Relaxed structures: MoTe2

In a sheet of MoTe2, one Mo atom in 12 was replaced by V, Cr or Ta. All runs used one cell of 36 atoms, in which the atoms and the in-plane lattice relaxed.

A sheet of MoTe2, relaxed in r2SCAN (our DFT code):
36
Lattice="0 12.3386 0 -10.6855 -6.1693 0 0 0 16.6559" pbc="T T F"
Te -7.124 -4.113 6.539
Te -8.905 -1.028 6.539
Te -5.343 -1.028 6.539
Te -1.781 -1.028 6.539
Te -7.124 2.056 6.539
Te -3.562 2.056 6.539
Te 0 2.056 6.539
Te -8.905 5.141 6.539
Te -5.343 5.141 6.539
Te -1.781 5.141 6.539
Te -3.562 8.226 6.539
Te 0 8.226 6.539
Mo -8.905 -3.085 8.328
Mo -5.343 -3.085 8.328
Mo -7.124 0 8.328
Mo -3.562 0 8.328
Mo 0 0 8.328
Mo -8.905 3.085 8.328
Mo -5.343 3.085 8.328
Mo -1.781 3.085 8.328
Mo -7.124 6.169 8.328
Mo -3.562 6.169 8.328
Mo 0 6.169 8.328
Mo -1.781 9.254 8.328
Te -7.124 -4.113 10.117
Te -8.905 -1.028 10.117
Te -5.343 -1.028 10.117
Te -1.781 -1.028 10.117
Te -7.124 2.056 10.117
Te -3.562 2.056 10.117
Te 0 2.056 10.117
Te -8.905 5.141 10.117
Te -5.343 5.141 10.117
Te -1.781 5.141 10.117
Te -3.562 8.226 10.117
Te 0 8.226 10.117

A sheet of MoTe2, relaxed in r2SCAN+SOC (our DFT code):
36
Lattice="0 12.342 0 -10.6885 -6.171 0 0 0 16.6559" pbc="T T F"
Te -7.126 -4.114 6.539
Te -8.907 -1.029 6.539
Te -5.344 -1.028 6.539
Te -1.781 -1.029 6.539
Te -7.126 2.057 6.539
Te -3.563 2.057 6.539
Te 0 2.057 6.539
Te -8.907 5.142 6.539
Te -5.344 5.143 6.539
Te -1.781 5.142 6.539
Te -3.563 8.228 6.539
Te 0 8.228 6.539
Mo -8.907 -3.085 8.328
Mo -5.344 -3.085 8.328
Mo -7.126 0 8.328
Mo -3.563 0 8.328
Mo 0 0 8.328
Mo -8.907 3.086 8.328
Mo -5.344 3.085 8.328
Mo -1.781 3.085 8.328
Mo -7.126 6.171 8.328
Mo -3.563 6.171 8.328
Mo 0 6.171 8.328
Mo -1.781 9.256 8.328
Te -7.126 -4.114 10.117
Te -8.907 -1.029 10.117
Te -5.344 -1.028 10.117
Te -1.781 -1.029 10.117
Te -7.126 2.057 10.117
Te -3.563 2.057 10.117
Te 0 2.057 10.117
Te -8.907 5.142 10.117
Te -5.344 5.143 10.117
Te -1.781 5.142 10.117
Te -3.563 8.228 10.117
Te 0 8.228 10.117

A sheet of MoTe2, relaxed in HSE12 (VASP):
36
Lattice="0 12.1121 0 -10.4893 -6.056 0 0 0 16.6559" pbc="T T F"
Te -6.993 -4.037 6.545
Te -8.741 -1.009 6.545
Te -5.245 -1.009 6.545
Te -1.748 -1.009 6.545
Te -6.993 2.019 6.545
Te -3.496 2.019 6.545
Te 0 2.019 6.545
Te -8.741 5.047 6.545
Te -5.245 5.047 6.545
Te -1.748 5.047 6.545
Te -3.496 8.075 6.545
Te 0 8.075 6.545
Mo -8.741 -3.028 8.328
Mo -5.245 -3.028 8.328
Mo -6.993 0 8.328
Mo -3.496 0 8.328
Mo 0 0 8.328
Mo -8.741 3.028 8.328
Mo -5.245 3.028 8.328
Mo -1.748 3.028 8.328
Mo -6.993 6.056 8.328
Mo -3.496 6.056 8.328
Mo 0 6.056 8.328
Mo -1.748 9.084 8.328
Te -6.993 -4.037 10.111
Te -8.741 -1.009 10.111
Te -5.245 -1.009 10.111
Te -1.748 -1.009 10.111
Te -6.993 2.019 10.111
Te -3.496 2.019 10.111
Te 0 2.019 10.111
Te -8.741 5.047 10.111
Te -5.245 5.047 10.111
Te -1.748 5.047 10.111
Te -3.496 8.075 10.111
Te 0 8.075 10.111

A sheet of MoTe2, relaxed in HSE06 (VASP):
36
Lattice="0 12.1552 0 -10.5267 -6.0776 0 0 0 16.6559" pbc="T T F"
Te -7.018 -4.052 6.54
Te -8.772 -1.013 6.54
Te -5.263 -1.013 6.54
Te -1.754 -1.013 6.54
Te -7.018 2.026 6.54
Te -3.509 2.026 6.54
Te 0 2.026 6.54
Te -8.772 5.065 6.54
Te -5.263 5.065 6.54
Te -1.754 5.065 6.54
Te -3.509 8.103 6.54
Te 0 8.103 6.54
Mo -8.772 -3.039 8.328
Mo -5.263 -3.039 8.328
Mo -7.018 0 8.328
Mo -3.509 0 8.328
Mo 0 0 8.328
Mo -8.772 3.039 8.328
Mo -5.263 3.039 8.328
Mo -1.754 3.039 8.328
Mo -7.018 6.078 8.328
Mo -3.509 6.078 8.328
Mo 0 6.078 8.328
Mo -1.754 9.116 8.328
Te -7.018 -4.052 10.116
Te -8.772 -1.013 10.116
Te -5.263 -1.013 10.116
Te -1.754 -1.013 10.116
Te -7.018 2.026 10.116
Te -3.509 2.026 10.116
Te 0 2.026 10.116
Te -8.772 5.065 10.116
Te -5.263 5.065 10.116
Te -1.754 5.065 10.116
Te -3.509 8.103 10.116
Te 0 8.103 10.116

A sheet of MoTe2, relaxed in HSE12+SOC (our DFT code):
36
Lattice="0 12.1455 0 -10.5183 -6.0727 0 0 0 16.6559" pbc="T T F"
Te -7.012 -4.048 6.544
Te -8.765 -1.012 6.544
Te -5.259 -1.012 6.544
Te -1.753 -1.012 6.544
Te -7.012 2.024 6.544
Te -3.506 2.024 6.544
Te 0 2.024 6.544
Te -8.765 5.061 6.544
Te -5.259 5.061 6.544
Te -1.753 5.061 6.544
Te -3.506 8.097 6.544
Te 0 8.097 6.544
Mo -8.765 -3.036 8.328
Mo -5.259 -3.036 8.328
Mo -7.012 0 8.328
Mo -3.506 0 8.328
Mo 0 0 8.328
Mo -8.765 3.036 8.328
Mo -5.259 3.036 8.328
Mo -1.753 3.036 8.328
Mo -7.012 6.073 8.328
Mo -3.506 6.073 8.328
Mo 0 6.073 8.328
Mo -1.753 9.109 8.328
Te -7.012 -4.048 10.112
Te -8.765 -1.012 10.112
Te -5.259 -1.012 10.112
Te -1.753 -1.012 10.112
Te -7.012 2.024 10.112
Te -3.506 2.024 10.112
Te 0 2.024 10.112
Te -8.765 5.061 10.112
Te -5.259 5.061 10.112
Te -1.753 5.061 10.112
Te -3.506 8.097 10.112
Te 0 8.097 10.112

V substituting for Mo in a sheet of MoTe2, 1 in 12, relaxed in r2SCAN (our DFT code):
36
Lattice="0 12.3379 0 -10.685 -6.169 0 0 0 16.6559" pbc="T T F"
Te -7.121 -4.111 6.534
Te -8.904 -1.025 6.532
Te -5.345 -1.03 6.532
Te -7.121 2.055 6.532
Te -3.564 2.058 6.534
Te -5.34 5.139 6.532
Te -1.781 5.144 6.532
Te -3.564 8.224 6.532
Te 0 8.223 6.534
Te -1.759 -1.015 6.569
Te 0 2.031 6.569
Te -8.926 5.154 6.569
Mo -8.884 -3.065 8.328
Mo -5.341 -3.083 8.328
Mo -7.123 0 8.328
Mo -3.588 0.008 8.328
V 0 0 8.328
Mo -8.898 3.057 8.328
Mo -5.344 3.085 8.328
Mo -1.801 3.104 8.328
Mo -7.097 6.177 8.328
Mo -3.562 6.169 8.328
Mo 0 6.167 8.328
Mo -1.787 9.226 8.328
Te -7.121 -4.111 10.122
Te -8.904 -1.025 10.124
Te -5.345 -1.03 10.124
Te -1.759 -1.015 10.087
Te 0 2.031 10.087
Te -7.121 2.055 10.124
Te -3.564 2.058 10.122
Te -5.34 5.139 10.124
Te -1.781 5.144 10.124
Te -8.926 5.154 10.087
Te -3.564 8.224 10.124
Te 0 8.223 10.122

V substituting for Mo in a sheet of MoTe2, 1 in 12, relaxed in PBEsol (our DFT code):
36
Lattice="0 12.0952 0 -10.4747 -6.0476 0 0 0 16.6559" pbc="T T F"
Te -6.98 -4.03 6.52
Te -8.729 -1.007 6.519
Te -5.238 -1.008 6.519
Te -6.982 2.015 6.519
Te -3.495 2.018 6.52
Te -5.236 5.039 6.519
Te -1.746 5.041 6.519
Te -3.492 8.063 6.519
Te 0 8.06 6.52
Te -1.722 -0.994 6.556
Te 0 1.989 6.556
Te -8.753 5.053 6.556
Mo -8.71 -3.009 8.328
Mo -5.235 -3.023 8.328
Mo -6.983 0 8.328
Mo -3.514 0.009 8.328
V 0 0 8.328
Mo -8.725 3 8.328
Mo -5.24 3.025 8.328
Mo -1.764 3.039 8.328
Mo -3.492 6.048 8.328
Mo 0 6.045 8.328
Mo -6.961 6.056 8.328
Mo -1.749 9.048 8.328
Te -6.98 -4.03 10.136
Te -8.729 -1.007 10.137
Te -5.238 -1.008 10.137
Te -1.722 -0.994 10.1
Te -6.982 2.015 10.137
Te -3.495 2.018 10.136
Te 0 1.989 10.1
Te -5.236 5.039 10.137
Te -1.746 5.041 10.137
Te -8.753 5.053 10.1
Te -3.492 8.063 10.137
Te 0 8.06 10.136

Cr substituting for Mo in a sheet of MoTe2, 1 in 12, relaxed in r2SCAN (our DFT code):
36
Lattice="0 12.3201 0 -10.6695 -6.16 0 0 0 16.6559" pbc="T T F"
Te -7.103 -4.101 6.53
Te -8.891 -1.033 6.534
Te -5.33 -1.024 6.534
Te -7.118 2.056 6.534
Te -3.567 2.059 6.53
Te -5.34 5.136 6.534
Te -1.778 5.128 6.534
Te -3.551 8.216 6.534
Te 0 8.202 6.53
Te -1.728 -0.998 6.594
Te 0 1.996 6.594
Te -8.941 5.162 6.594
Mo -8.87 -3.078 8.328
Mo -5.327 -3.075 8.328
Mo -7.113 0 8.328
Mo -3.569 0.017 8.328
Cr 0 0 8.328
Mo -8.9 3.061 8.328
Mo -5.343 3.085 8.328
Mo -1.799 3.082 8.328
Mo -7.1 6.177 8.328
Mo -3.556 6.16 8.328
Mo 0 6.151 8.328
Mo -1.77 9.221 8.328
Te -7.103 -4.101 10.126
Te -8.891 -1.033 10.122
Te -5.33 -1.024 10.122
Te -1.728 -0.998 10.062
Te 0 1.996 10.062
Te -7.118 2.056 10.122
Te -3.567 2.059 10.126
Te -5.34 5.136 10.122
Te -1.778 5.128 10.122
Te -8.941 5.162 10.062
Te -3.551 8.216 10.122
Te 0 8.202 10.126

Cr substituting for Mo in a sheet of MoTe2, 1 in 12, relaxed in PBEsol (our DFT code):
36
Lattice="0 12.0774 0 -10.4594 -6.0387 0 0 0 16.6559" pbc="T T F"
Te -6.961 -4.019 6.514
Te -8.716 -1.012 6.519
Te -5.225 -1.003 6.519
Te -6.978 2.015 6.519
Te -3.498 2.02 6.514
Te -5.234 5.035 6.519
Te -1.744 5.027 6.519
Te 0 8.038 6.514
Te -3.481 8.054 6.519
Te -1.693 -0.978 6.583
Te 0 1.955 6.583
Te -8.766 5.061 6.583
Mo -8.693 -3.016 8.328
Mo -5.221 -3.015 8.328
Mo -6.973 0 8.328
Mo -3.501 0.018 8.328
Cr 0 0 8.328
Mo -8.725 2.998 8.328
Mo -5.238 3.024 8.328
Mo -1.766 3.023 8.328
Mo -3.486 6.039 8.328
Mo 0 6.029 8.328
Mo -6.958 6.057 8.328
Mo -1.734 9.036 8.328
Te -6.961 -4.019 10.142
Te -8.716 -1.012 10.137
Te -5.225 -1.003 10.137
Te -1.693 -0.978 10.073
Te -6.978 2.015 10.137
Te -3.498 2.02 10.142
Te 0 1.955 10.073
Te -5.234 5.035 10.137
Te -1.744 5.027 10.137
Te -8.766 5.061 10.073
Te 0 8.038 10.142
Te -3.481 8.054 10.137

Cr substituting for Mo in a sheet of MoTe2, 1 in 12, relaxed in HSE06 (our DFT code):
36
Lattice="0 12.1472 0 -10.5198 -6.0736 0 0 0 16.6559" pbc="T T F"
Te -7 -4.041 6.531
Te -8.766 -1.02 6.537
Te -5.253 -1.007 6.537
Te -7.021 2.028 6.537
Te -3.52 2.032 6.531
Te -5.267 5.066 6.537
Te -1.754 5.053 6.537
Te -3.499 8.101 6.537
Te 0 8.083 6.531
Te -1.698 -0.98 6.6
Te 0 1.961 6.6
Te -8.822 5.093 6.6
Mo -8.743 -3.038 8.328
Mo -5.25 -3.031 8.328
Mo -7.013 0 8.328
Mo -3.517 0.021 8.328
Cr 0 0 8.328
Mo -8.779 3.017 8.328
Mo -5.27 3.043 8.328
Mo -1.776 3.036 8.328
Mo -7.003 6.094 8.328
Mo -3.507 6.074 8.328
Mo 0 6.062 8.328
Mo -1.741 9.091 8.328
Te -7 -4.041 10.125
Te -8.766 -1.02 10.119
Te -5.253 -1.007 10.119
Te -1.698 -0.98 10.056
Te -7.021 2.028 10.119
Te -3.52 2.032 10.125
Te 0 1.961 10.056
Te -8.822 5.093 10.056
Te -5.267 5.066 10.119
Te -1.754 5.053 10.119
Te -3.499 8.101 10.119
Te 0 8.083 10.125

Cr substituting for Mo in a sheet of MoTe2, 1 in 12, relaxed in HSE12+SOC (our DFT code):
36
Lattice="0 12.1231 0 -10.4989 -6.0615 0 0 0 16.6559" pbc="T T F"
Te -6.985 -4.033 6.533
Te -8.748 -1.019 6.539
Te -5.242 -1.005 6.539
Te -7.007 2.024 6.539
Te -3.514 2.029 6.533
Te -1.751 5.042 6.539
Te -5.257 5.057 6.539
Te -3.491 8.086 6.539
Te 0 8.066 6.533
Te -1.693 -0.978 6.604
Te 0 1.955 6.604
Te -8.806 5.084 6.604
Mo -8.725 -3.033 8.328
Mo -5.239 -3.025 8.328
Mo -6.999 0 8.328
Mo -3.51 0.022 8.328
Cr 0 0 8.328
Mo -8.763 3.011 8.328
Mo -5.26 3.037 8.328
Mo -1.774 3.029 8.328
Mo 0 6.049 8.328
Mo -6.989 6.083 8.328
Mo -3.5 6.062 8.328
Mo -1.736 9.072 8.328
Te -6.985 -4.033 10.123
Te -8.748 -1.019 10.117
Te -5.242 -1.005 10.117
Te -1.693 -0.978 10.052
Te -7.007 2.024 10.117
Te -3.514 2.029 10.123
Te 0 1.955 10.052
Te -1.751 5.042 10.117
Te -8.806 5.084 10.052
Te -5.257 5.057 10.117
Te -3.491 8.086 10.117
Te 0 8.066 10.123

Ta substituting for Mo in a sheet of MoTe2, 1 in 12, relaxed in r2SCAN (our DFT code):
36
Lattice="0 12.3674 0 -10.7105 -6.1837 0 0 0 16.6559" pbc="T T F"
Te -7.146 -4.126 6.544
Te -1.819 -1.05 6.519
Te -8.924 -1.019 6.535
Te -5.366 -1.035 6.535
Te -7.131 2.054 6.535
Te -3.564 2.058 6.544
Te 0 2.1 6.519
Te -8.891 5.134 6.519
Te -5.345 5.148 6.535
Te -1.786 5.165 6.535
Te -3.58 8.238 6.535
Te 0 8.251 6.544
Mo -8.917 -3.065 8.328
Mo -5.359 -3.094 8.328
Mo -7.14 0 8.328
Mo -3.597 -0.006 8.328
Ta 0 0 8.328
Mo -8.907 3.072 8.328
Mo -5.352 3.09 8.328
Mo -1.793 3.118 8.328
Mo -7.113 6.177 8.328
Mo -3.57 6.184 8.328
Mo 0 6.188 8.328
Mo -1.804 9.255 8.328
Te -7.146 -4.126 10.112
Te -1.819 -1.05 10.137
Te -8.924 -1.019 10.121
Te -5.366 -1.035 10.121
Te -7.131 2.054 10.121
Te -3.564 2.058 10.112
Te 0 2.1 10.137
Te -8.891 5.134 10.137
Te -5.345 5.148 10.121
Te -1.786 5.165 10.121
Te -3.58 8.238 10.121
Te 0 8.251 10.112

Ta substituting for Mo in a sheet of MoTe2, 1 in 12, relaxed in PBEsol (our DFT code):
36
Lattice="0 12.126 0 -10.5014 -6.063 0 0 0 16.6559" pbc="T T F"
Te -7.009 -4.046 6.532
Te -8.75 -0.999 6.522
Te -5.261 -1.015 6.522
Te -1.785 -1.031 6.503
Te -6.991 2.015 6.522
Te -3.493 2.017 6.532
Te 0 2.062 6.503
Te -8.716 5.032 6.503
Te -5.24 5.048 6.522
Te -1.751 5.064 6.522
Te -3.51 8.078 6.522
Te 0 8.093 6.532
Mo -8.747 -3.007 8.328
Mo -5.256 -3.034 8.328
Mo -7.001 0 8.328
Mo -3.523 -0.009 8.328
Ta 0 0 8.328
Mo -8.732 3.016 8.328
Mo -5.246 3.029 8.328
Mo -1.754 3.056 8.328
Mo -6.978 6.054 8.328
Mo -3.5 6.063 8.328
Mo 0 6.069 8.328
Mo -1.769 9.079 8.328
Te -7.009 -4.046 10.124
Te -8.75 -0.999 10.134
Te -5.261 -1.015 10.134
Te -6.991 2.015 10.134
Te -3.493 2.017 10.124
Te -5.24 5.048 10.134
Te -1.751 5.064 10.134
Te -3.51 8.078 10.134
Te 0 8.093 10.124
Te -1.785 -1.031 10.153
Te 0 2.062 10.153
Te -8.716 5.032 10.153

Ta substituting for Mo in a sheet of MoTe2, 1 in 12, relaxed in r2SCAN+SOC (our DFT code):
36
Lattice="0 12.3692 0 -10.712 -6.1846 0 0 0 16.6559" pbc="T T F"
Te -7.145 -4.125 6.544
Te -1.819 -1.05 6.52
Te -8.925 -1.019 6.534
Te -5.367 -1.035 6.534
Te -7.133 2.054 6.534
Te -3.567 2.059 6.544
Te 0 2.101 6.52
Te -8.893 5.134 6.52
Te -5.345 5.15 6.534
Te -1.787 5.165 6.534
Te -3.579 8.239 6.534
Te 0 8.25 6.544
Mo -8.917 -3.064 8.328
Mo -5.357 -3.093 8.328
Mo -7.141 0 8.328
Mo -3.6 -0.005 8.328
Ta 0 0 8.328
Mo -8.908 3.07 8.328
Mo -5.355 3.092 8.328
Mo -1.795 3.12 8.328
Mo -7.112 6.179 8.328
Mo -3.571 6.185 8.328
Mo 0 6.185 8.328
Mo -1.804 9.254 8.328
Te -7.145 -4.125 10.112
Te -1.819 -1.05 10.136
Te -8.925 -1.019 10.122
Te -5.367 -1.035 10.122
Te -7.133 2.054 10.122
Te -3.567 2.059 10.112
Te 0 2.101 10.136
Te -8.893 5.134 10.136
Te -5.345 5.15 10.122
Te -1.787 5.165 10.122
Te -3.579 8.239 10.122
Te 0 8.25 10.112
